Relaxed structures: Rb2LiFeF6

Films of Rb2LiFeF6 with (11-20) faces were cut to different thicknesses. Each has the bulk's composition, and bare surfaces. The in-plane lattice was held at the bulk's, and all atoms relaxed.

The (11-20) surface of Rb2LiFeF6 (P-3m1), 6.1 Å film, spin-polarized, relaxed in PBE (Quantum ESPRESSO):
20
Lattice="5.1296 0 0 0 10.5249 0 0 0 18.7031" pbc="T T F"
F 1.532 4.268 6.733
F 3.597 6.257 6.733
Li 0 5.262 7.04
Rb 1 1.895 8.008
F 4.035 3.959 7.967
F 1.094 6.566 7.967
Rb 4.129 8.63 8.008
Fe 2.565 5.262 8.079
F 3.474 0.984 9.167
F 1.655 9.541 9.167
F 1.655 4.278 9.536
F 3.474 6.247 9.536
Fe 2.565 0 10.624
F 1.094 1.303 10.736
Rb 4.129 3.367 10.695
Rb 1 7.158 10.695
F 4.035 9.222 10.736
Li 0 0 11.664
F 3.597 0.995 11.97
F 1.532 9.53 11.97

The (11-20) surface of Rb2LiFeF6 (P-3m1), 9.1 Å film, spin-polarized, relaxed in PBE (Quantum ESPRESSO):
30
Lattice="5.1296 0 0 0 10.5249 0 0 0 21.7362" pbc="T T F"
F 1.51 4.272 6.529
F 3.62 6.253 6.529
Li 0 5.262 6.892
F 4.003 3.91 7.792
F 1.127 6.615 7.792
Fe 2.565 5.262 7.859
Rb 0.981 2.019 8.043
Rb 4.149 8.505 8.043
F 1.62 4.309 9.288
F 3.509 6.216 9.288
F 3.76 0.781 9.507
F 1.369 9.744 9.507
Li 0 0 10.868
Fe 2.565 0 10.868
F 1.302 1.49 10.868
Rb 3.974 3.748 10.868
Rb 1.156 6.777 10.868
F 3.828 9.035 10.868
F 3.76 0.781 12.229
F 1.369 9.744 12.229
F 1.62 4.309 12.448
F 3.509 6.216 12.448
Rb 0.981 2.019 13.694
Rb 4.149 8.505 13.694
F 4.003 3.91 13.944
Fe 2.565 5.262 13.877
F 1.127 6.615 13.944
Li 0 5.262 14.844
F 1.51 4.272 15.207
F 3.62 6.253 15.207

The (11-20) surface of Rb2LiFeF6 (P-3m1), 12.1 Å film, spin-polarized, relaxed in PBE (Quantum ESPRESSO):
40
Lattice="5.1296 0 0 0 10.5249 0 0 0 24.7692" pbc="T T F"
F 1.514 4.29 6.604
F 3.615 6.235 6.604
Li 0 5.262 6.983
F 4.006 3.914 7.883
F 1.124 6.61 7.883
Rb 0.996 2.005 8.001
Fe 2.565 5.262 7.955
Rb 4.134 8.52 8.001
F 3.752 0.756 9.328
F 1.377 9.769 9.328
F 1.623 4.302 9.381
F 3.507 6.223 9.381
Fe 2.565 0 10.708
Li 0 0 10.824
F 1.311 1.501 10.779
F 3.819 9.024 10.779
Rb 3.977 3.619 10.885
Rb 1.153 6.906 10.885
F 3.772 0.817 12.024
F 1.357 9.708 12.024
F 1.357 4.446 12.745
F 3.772 6.079 12.745
Rb 1.153 1.644 13.884
Li 0 5.262 13.945
Rb 3.977 8.881 13.884
F 3.819 3.762 13.99
F 1.311 6.763 13.99
Fe 2.565 5.262 14.061
F 3.507 0.96 15.388
F 1.377 4.507 15.442
F 3.752 6.018 15.442
F 1.623 9.565 15.388
Fe 2.565 0 16.814
Rb 4.134 3.258 16.768
Rb 0.996 7.267 16.768
F 1.124 1.348 16.887
F 4.006 9.177 16.887
Li 0 0 17.787
F 3.615 0.973 18.165
F 1.514 9.552 18.165
